Relaxed structures: Y2NiAl8

One point defect at a time was put into Y2NiAl8: Al vacancy (site 2 of 3); Al vacancy (site 3 of 3); Al-on-Y antisite. The perfect cell has 33 atoms. Its lattice was held, and the atoms relaxed.

Y2NiAl8 (P4/mmm), relaxed in r2SCAN+SOC:
{"group": "P4/mmm", "cell": {"a": 4.219, "c": 11.038}, "sites": [["Al", "2e", 0, 0.5, 0.5], ["Al", "2h", 0.5, 0.5, 0.3025], ["Al", "4i", 0, 0.5, 0.1184], ["Ni", "1a", 0, 0, 0], ["Y", "2g", 0, 0, 0.3083]]}

A neutral Al vacancy (site 2 of 3) in Y2NiAl8 (P4/mmm), 33-atom cell, relaxed in r2SCAN:
{"group": "Cmm2", "cell": {"a": 5.969, "b": 17.906, "c": 11.035}, "sites": [["Al", "2b", 0, 0.5, 0.7], ["Al", "4c", 0.25, 0.25, 0.1188], ["Al", "4c", 0.25, 0.25, 0.4991], ["Al", "4c", 0.25, 0.25, 0.8821], ["Al", "4e", 0, 0.1651, 0.3036], ["Al", "4e", 0, 0.1662, 0.6937], ["Al", "8f", 0.2463, 0.4176, 0.1174], ["Al", "8f", 0.2482, 0.4172, 0.5015], ["Al", "8f", 0.2491, 0.0834, 0.8817], ["Ni", "2a", 0, 0, 0.9991], ["Ni", "4e", 0, 0.333, 0.9989], ["Y", "2a", 0, 0, 0.3082], ["Y", "2a", 0, 0, 0.6929], ["Y", "4e", 0, 0.3329, 0.6927], ["Y", "4e", 0, 0.3339, 0.3079]]}

A neutral Al vacancy (site 2 of 3) in Y2NiAl8 (P4/mmm), 33-atom cell, relaxed in PBEsol:
{"group": "Cmm2", "cell": {"a": 5.938, "b": 17.813, "c": 10.997}, "sites": [["Al", "2b", 0, 0.5, 0.6988], ["Al", "4c", 0.25, 0.25, 0.1193], ["Al", "4c", 0.25, 0.25, 0.499], ["Al", "4c", 0.25, 0.25, 0.8817], ["Al", "4e", 0, 0.1651, 0.3051], ["Al", "4e", 0, 0.1662, 0.6923], ["Al", "8f", 0.2463, 0.4178, 0.1185], ["Al", "8f", 0.2474, 0.4175, 0.5007], ["Al", "8f", 0.2491, 0.0835, 0.8815], ["Ni", "2a", 0, 0, 0.9994], ["Ni", "4e", 0, 0.3331, 0.9992], ["Y", "2a", 0, 0, 0.3083], ["Y", "2a", 0, 0, 0.6927], ["Y", "4e", 0, 0.333, 0.6924], ["Y", "4e", 0, 0.3337, 0.308]]}

A neutral Al vacancy (site 2 of 3) in Y2NiAl8 (P4/mmm), 33-atom cell, relaxed in r2SCAN+SOC:
{"group": "Cmm2", "cell": {"a": 5.967, "b": 17.901, "c": 11.038}, "sites": [["Al", "2b", 0, 0.5, 0.7], ["Al", "4c", 0.25, 0.25, 0.1188], ["Al", "4c", 0.25, 0.25, 0.4991], ["Al", "4c", 0.25, 0.25, 0.8821], ["Al", "4e", 0, 0.1651, 0.3036], ["Al", "4e", 0, 0.1662, 0.6937], ["Al", "8f", 0.2463, 0.4176, 0.1173], ["Al", "8f", 0.2482, 0.4172, 0.5015], ["Al", "8f", 0.2492, 0.0834, 0.8817], ["Ni", "2a", 0, 0, 0.9992], ["Ni", "4e", 0, 0.333, 0.9989], ["Y", "2a", 0, 0, 0.3082], ["Y", "2a", 0, 0, 0.6929], ["Y", "4e", 0, 0.3329, 0.6927], ["Y", "4e", 0, 0.3339, 0.3079]]}

A neutral Al vacancy (site 3 of 3) in Y2NiAl8 (P4/mmm), 33-atom cell, relaxed in r2SCAN:
32
Lattice="4.2204 4.2204 0 -4.2204 8.4408 0 0 0 11.0346" pbc="T T T"
Ni 0 8.441 0.002
Al 2.11 4.22 1.264
Al -0.046 6.339 1.289
Al 2.143 8.365 1.278
Al -2.143 8.516 1.278
Al 0.046 10.543 1.289
Al -2.11 6.331 3.345
Y -0.005 0.015 3.359
Y 0.005 4.205 3.359
Al 2.092 6.328 3.379
Y 0 8.441 3.367
Al -2.092 10.553 3.379
Al 0 2.11 5.481
Al -2.106 4.237 5.5
Al 2.11 4.22 5.509
Al 0.014 6.326 5.501
Al -2.114 8.425 5.5
Al -0.014 10.555 5.501
Y 0 8.441 7.624
Y -0.001 0.031 7.654
Y 0.001 4.19 7.654
Al -2.11 6.331 7.65
Al 2.097 6.327 7.69
Al -2.097 10.554 7.69
Al -2.11 4.229 9.729
Al 2.11 4.22 9.74
Al 0.001 6.36 9.708
Al -2.111 8.432 9.729
Al -0.001 10.522 9.708
Al 0 2.11 10.148
Ni -0.007 4.347 10.988
Ni 0.007 12.535 10.988

A neutral Al vacancy (site 3 of 3) in Y2NiAl8 (P4/mmm), 33-atom cell, relaxed in PBEsol:
32
Lattice="4.1986 4.1986 0 -4.1986 8.3972 0 0 0 10.9972" pbc="T T T"
Ni 0 8.397 0.004
Al 2.099 4.199 1.267
Al -0.074 6.307 1.293
Al 2.138 8.286 1.277
Al -2.138 8.509 1.277
Al 0.074 10.487 1.293
Y -0.004 0.013 3.351
Y 0.004 4.185 3.351
Al -2.099 6.298 3.35
Al 2.088 6.293 3.366
Y 0 8.397 3.358
Al -2.088 10.502 3.366
Al 0 2.099 5.466
Al -2.094 4.211 5.48
Al 2.099 4.199 5.49
Al 0.016 6.293 5.482
Al -2.104 8.384 5.48
Al -0.016 10.501 5.482
Y -0.002 0.028 7.627
Y 0.002 4.17 7.627
Al -2.099 6.298 7.611
Y 0 8.397 7.594
Al 2.092 6.296 7.653
Al -2.092 10.498 7.653
Al -2.099 4.222 9.689
Al 2.099 4.199 9.7
Al 0.012 6.33 9.67
Al -2.1 8.374 9.689
Al -0.012 10.465 9.67
Al 0 2.099 10.126
Ni -0.005 4.325 10.953
Ni 0.005 12.47 10.953

A neutral Al vacancy (site 3 of 3) in Y2NiAl8 (P4/mmm), 33-atom cell, relaxed in r2SCAN+SOC:
32
Lattice="4.2193 4.2193 0 -4.2193 8.4387 0 0 0 11.038" pbc="T T T"
Ni 0 8.439 0.002
Al 2.11 4.219 1.264
Al -0.046 6.337 1.289
Al 2.143 8.363 1.278
Al -2.143 8.514 1.278
Al 0.046 10.54 1.289
Al -2.11 6.329 3.347
Y -0.005 0.015 3.36
Y 0.005 4.204 3.36
Al 2.092 6.327 3.381
Y 0 8.439 3.368
Al -2.092 10.551 3.381
Al 0 2.11 5.483
Al -2.106 4.235 5.502
Al 2.11 4.219 5.511
Al 0.014 6.325 5.503
Al -2.113 8.423 5.502
Al -0.014 10.552 5.503
Y 0 8.439 7.626
Y -0.002 0.03 7.656
Y 0.002 4.189 7.656
Al -2.11 6.329 7.652
Al 2.097 6.326 7.692
Al -2.097 10.551 7.692
Al -2.109 4.228 9.732
Al 2.11 4.219 9.743
Al 0.001 6.358 9.711
Al -2.11 8.43 9.732
Al -0.001 10.519 9.711
Al 0 2.11 10.149
Ni -0.007 4.346 10.991
Ni 0.007 12.532 10.991

A neutral Al-on-Y antisite in Y2NiAl8 (P4/mmm), 33-atom cell, relaxed in r2SCAN:
{"group": "Cmm2", "cell": {"a": 5.969, "b": 17.906, "c": 11.035}, "sites": [["Al", "2a", 0, 0, 0.3102], ["Al", "2b", 0, 0.5, 0.3034], ["Al", "2b", 0, 0.5, 0.6996], ["Al", "4c", 0.25, 0.25, 0.1177], ["Al", "4c", 0.25, 0.25, 0.4998], ["Al", "4c", 0.25, 0.25, 0.8812], ["Al", "4e", 0, 0.1599, 0.303], ["Al", "4e", 0, 0.167, 0.6973], ["Al", "8f", 0.2431, 0.0806, 0.491], ["Al", "8f", 0.2459, 0.0802, 0.125], ["Al", "8f", 0.2493, 0.0842, 0.8844], ["Ni", "2a", 0, 0, 0.997], ["Ni", "4e", 0, 0.3332, 0.0013], ["Y", "2a", 0, 0, 0.6929], ["Y", "4e", 0, 0.3299, 0.3076], ["Y", "4e", 0, 0.334, 0.6898]]}

A neutral Al-on-Y antisite in Y2NiAl8 (P4/mmm), 33-atom cell, relaxed in PBEsol:
{"group": "Cmm2", "cell": {"a": 5.938, "b": 17.813, "c": 10.997}, "sites": [["Al", "2a", 0, 0, 0.3117], ["Al", "2b", 0, 0.5, 0.3044], ["Al", "2b", 0, 0.5, 0.6974], ["Al", "4c", 0.25, 0.25, 0.1184], ["Al", "4c", 0.25, 0.25, 0.4997], ["Al", "4c", 0.25, 0.25, 0.8808], ["Al", "4e", 0, 0.1607, 0.3039], ["Al", "4e", 0, 0.1668, 0.6956], ["Al", "8f", 0.2448, 0.0813, 0.4926], ["Al", "8f", 0.2464, 0.0806, 0.1247], ["Al", "8f", 0.2494, 0.0842, 0.8834], ["Ni", "2a", 0, 0, 0.997], ["Ni", "4e", 0, 0.3332, 0.001], ["Y", "2a", 0, 0, 0.6924], ["Y", "4e", 0, 0.3303, 0.3078], ["Y", "4e", 0, 0.3336, 0.6901]]}

A neutral Al-on-Y antisite in Y2NiAl8 (P4/mmm), 33-atom cell, relaxed in r2SCAN+SOC:
{"group": "Cmm2", "cell": {"a": 5.967, "b": 17.901, "c": 11.038}, "sites": [["Al", "2a", 0, 0, 0.3102], ["Al", "2b", 0, 0.5, 0.3035], ["Al", "2b", 0, 0.5, 0.6996], ["Al", "4c", 0.25, 0.25, 0.1177], ["Al", "4c", 0.25, 0.25, 0.4998], ["Al", "4c", 0.25, 0.25, 0.8812], ["Al", "4e", 0, 0.1598, 0.303], ["Al", "4e", 0, 0.167, 0.6973], ["Al", "8f", 0.2432, 0.0806, 0.4909], ["Al", "8f", 0.246, 0.0802, 0.1251], ["Al", "8f", 0.2493, 0.0842, 0.8844], ["Ni", "2a", 0, 0, 0.9972], ["Ni", "4e", 0, 0.3332, 0.0013], ["Y", "2a", 0, 0, 0.6928], ["Y", "4e", 0, 0.3298, 0.3075], ["Y", "4e", 0, 0.334, 0.6898]]}
